Crystal record: AuBi2Sb2 (Aea2)

This crystal was built from AuSn2Sb2 (Pc; itself made from AuSn4 by substitution) by replacing Sn by Bi.

Method
Structure relaxed by PBEsol in a DFT program. Relaxed separately: the machine-learned potential MACE-MPA-0 and r2SCAN.

Computing times, on virtual CPUs of a shared Intel Xeon (Granite Rapids) server
Method | k-points | One run
PBEsol | 6×5×6 | 4.2 min on 1 CPU
r2SCAN | 6×5×6 | 1.8 min on 2 CPUs
MACE-MPA-0 | n/a | under 1 s on 1 CPU
One run is the wall time to compute the 10-atom cell from scratch, at fixed geometry with those k-points, plus any analysis of its bands, orbitals and charges, which differs between methods.

A machine-learned potential finds that this structure, once disturbed, distorts and gains at least 13 meV per atom. The density of states is a broadened average over interpolated bands, and can be 20% or more from the value at the Fermi level itself.

Properties
Formation energy (eV/atom): PBEsol gives 0.050, MACE-MPA-0 gives 0.053, r2SCAN gives 0.129
Volume per atom (Å³): PBEsol gives 27.47, MACE-MPA-0 gives 28.80, r2SCAN gives 28.83
Bulk modulus (GPa): MACE-MPA-0 gives 56
Density of states at E_F (states/eV per atom): PBEsol gives 0.43, r2SCAN gives 0.41

It has no band gap in PBEsol, and the states at the Fermi level are mainly Bi p and Sb p.

Stability
At 0 K, MACE-MPA-0 finds a vibration that is very soft or unstable. In PBEsol it is unstable against its elements.

Structure
data_AuBi2Sb2
_symmetry_space_group_name_H-M 'Aea2'
_symmetry_Int_Tables_number 41
_cell_length_a 6.59
_cell_length_b 12.811
_cell_length_c 6.508
_cell_angle_alpha 90
_cell_angle_beta 90
_cell_angle_gamma 90
loop_
_atom_site_label
_atom_site_fract_x
_atom_site_fract_y
_atom_site_fract_z
Bi1 0.344 0.1448 0.1736
Sb1 0.3363 0.3765 0.31
Au1 0 0 0.9924